BaPdAgBi2 (P4/nmm)

This crystal was modelled from BaPdAgSb2 (P4/nmm) by replacing Sb by Bi.

Method
r2SCAN: meta-GGA DFT (VASP), gave the structure
PBEsol: plane-wave DFT (VASP), relaxed for itself
PET-MAD-S 1.6: machine-learned potential, relaxed for itself

Computing times, on virtual CPUs of a shared Intel Xeon server
Method | k-points | One run
r2SCAN (VASP) | 7×7×3 | not given
r2SCAN (GPAW) | 7×7×3 | 7.8 min on 8 CPUs
PBEsol (VASP) | 7×7×3 | not given
v2-sregTM (VASP) | 7×7×3 | not given
TPSS (VASP) | 7×7×3 | not given
PET-MAD-S 1.6 | n/a | under 1 s on 1 CPU
One run is the wall time to compute the 10-atom cell from scratch, at fixed geometry with those k-points, plus any analysis of its bands, orbitals and charges, which differs between methods.

The density of states is a broadened average over interpolated bands, and can be 20% or more from the value at the Fermi level itself.

Structure
The crystal is tetragonal (P4/nmm). Its primitive cell in fractional coordinates:
a, b, c = 4.933, 4.933, 11.427 Å; α, β, γ = 90°, 90°, 90°
Pd 0.5 0 0.6185
Pd 0 0.5 0.3815
Ag 0 0 0
Ag 0.5 0.5 0
Bi 0 0 0.5
Bi 0.5 0.5 0.5
Bi 0.5 0 0.8597
Bi 0 0.5 0.1403
Ba 0.5 0 0.2488
Ba 0 0.5 0.7512

Properties
Formation energy (eV/atom): r2SCAN gives −0.609, PBEsol gives −0.569, PET-MAD-S 1.6 gives −0.619
Volume per atom (Å³): r2SCAN gives 27.80, PBEsol gives 26.77, PET-MAD-S 1.6 gives 27.65
Density of states within 0.4 eV of E_F (states/eV per atom): r2SCAN gives 0.37, PBEsol gives 0.37

It has no band gap in r2SCAN, and the states at the Fermi level are mainly Bi p and Pd d.

Stability
At 0 K, PET-MAD-S 1.6 finds a vibration that is very soft or unstable.